Relaxed structures: Al4BAs3Sb2

In Al4BAs3Sb2, every Sb atom was replaced by P or Bi. Each began in the structure of Al4BAs3Sb2, and the atoms and the lattice relaxed within its symmetry.

Al4BAs3Sb2 (R3m), relaxed in r2SCAN+D3(BJ)-ATM:
{"group": "R3m", "cell": {"a": 4.034, "c": 49.87}, "sites": [["Al", "3a", 0, 0, 0.0088], ["Al", "3a", 0, 0, 0.1932], ["Al", "3a", 0, 0, 0.6009], ["Al", "3a", 0, 0, 0.7949], ["As", "3a", 0, 0, 0.1443], ["As", "3a", 0, 0, 0.3583], ["As", "3a", 0, 0, 0.7458], ["B", "3a", 0, 0, 0.3998], ["Sb", "3a", 0, 0, 0.5482], ["Sb", "3a", 0, 0, 0.9558]]}

Al4BAs3P2 (R3m), relaxed in PBEsol:
{"group": "R3m", "cell": {"a": 3.827, "c": 47.444}, "sites": [["Al", "3a", 0, 0, 0.2033], ["Al", "3a", 0, 0, 0.3988], ["Al", "3a", 0, 0, 0.7991], ["Al", "3a", 0, 0, 0.9985], ["As", "3a", 0, 0, 0.2553], ["As", "3a", 0, 0, 0.6457], ["As", "3a", 0, 0, 0.8505], ["B", "3a", 0, 0, 0.602], ["P", "3a", 0, 0, 0.0483], ["P", "3a", 0, 0, 0.4486]]}

Al4BAs3Bi2 (R3m), relaxed in PBEsol:
{"group": "R3m", "cell": {"a": 4.073, "c": 50.834}, "sites": [["Al", "3a", 0, 0, 0.2065], ["Al", "3a", 0, 0, 0.3993], ["Al", "3a", 0, 0, 0.8095], ["Al", "3a", 0, 0, 0.9886], ["As", "3a", 0, 0, 0.2548], ["As", "3a", 0, 0, 0.64], ["As", "3a", 0, 0, 0.8574], ["B", "3a", 0, 0, 0.5991], ["Bi", "3a", 0, 0, 0.0425], ["Bi", "3a", 0, 0, 0.4524]]}

Al4BAs3Bi2 (R3m), relaxed in r2SCAN+D3(BJ)-ATM:
{"group": "R3m", "cell": {"a": 4.077, "c": 50.618}, "sites": [["Al", "3a", 0, 0, 0.0111], ["Al", "3a", 0, 0, 0.1908], ["Al", "3a", 0, 0, 0.6008], ["Al", "3a", 0, 0, 0.7939], ["As", "3a", 0, 0, 0.1428], ["As", "3a", 0, 0, 0.3596], ["As", "3a", 0, 0, 0.7456], ["B", "3a", 0, 0, 0.4007], ["Bi", "3a", 0, 0, 0.5476], ["Bi", "3a", 0, 0, 0.9572]]}

Al4BAs3Bi2 (R3m), held on the lattice of Al4BAs3Sb2, relaxed in r2SCAN:
{"group": "R3m", "cell": {"a": 4.051, "c": 50.034}, "sites": [["Al", "3a", 0, 0, 0.2061], ["Al", "3a", 0, 0, 0.3993], ["Al", "3a", 0, 0, 0.8092], ["Al", "3a", 0, 0, 0.9889], ["As", "3a", 0, 0, 0.2545], ["As", "3a", 0, 0, 0.6405], ["As", "3a", 0, 0, 0.8573], ["B", "3a", 0, 0, 0.5991], ["Bi", "3a", 0, 0, 0.0428], ["Bi", "3a", 0, 0, 0.4524]]}

Al4BAs3Bi2 (R3m), held on the lattice of Al4BAs3Sb2, relaxed in PBEsol:
{"group": "R3m", "cell": {"a": 4.032, "c": 50.012}, "sites": [["Al", "3a", 0, 0, 0.0115], ["Al", "3a", 0, 0, 0.1904], ["Al", "3a", 0, 0, 0.6007], ["Al", "3a", 0, 0, 0.7935], ["As", "3a", 0, 0, 0.1423], ["As", "3a", 0, 0, 0.3599], ["As", "3a", 0, 0, 0.7451], ["B", "3a", 0, 0, 0.4012], ["Bi", "3a", 0, 0, 0.5477], ["Bi", "3a", 0, 0, 0.9577]]}
